PtCo2Al (C2/m)

PtCo2Al was built from PtCu2Al (C2/m; itself made from Cu by substitution) by replacing Cu by Co.

How was it computed?
We optimised the atoms and lattice with plane-wave PBE in VASP, keeping the symmetry.

Computing times, on virtual CPUs of a shared server
Method | k-points | One run
PBE (VASP) | 15×15×10 | 4.2 min on 4 CPUs
One run is the wall time to compute the 4-atom cell from scratch, at fixed geometry with those k-points, plus any analysis of its bands, orbitals and charges, which differs between methods.

The density of states is a broadened average over interpolated bands, and can be 20% or more from the value at the Fermi level itself. The Fermi velocity is from interpolated bands, which at times puts it 10 to 20% too low. Bulk PtCo2Al was computed with parallel spins. At its relaxed geometry under PBE, the lower of two antiparallel starts ends about 30 meV per magnetic atom higher, and no other order was tried.

Where are the atoms?
Monoclinic, C2/m (No. 12), with a = 8.865 Å, b = 2.732 Å, c = 4.368 Å, β = 103.4°
Al 2a (0, 0, 0)
Co 4i (0.746, 0, 0.239)
Pt 2d (0, 1/2, 1/2)

What does the calculation predict?
Property | PBE
Formation energy (eV/atom) | −0.313
Spin moment per atom (μB) | 0.75
Volume per atom (Å³) | 12.86
Density of states at E_F (states/eV per atom) | 1.14
Mean Fermi velocity (10⁵ m/s) | 2.3

It has no band gap in PBE, and the states at the Fermi level are mainly Co d. The machine-learned potential MACE-MPA-0 has no result, as it relaxes the parent to another structure. The force field EAM has no result, as it relaxes the parent to another structure.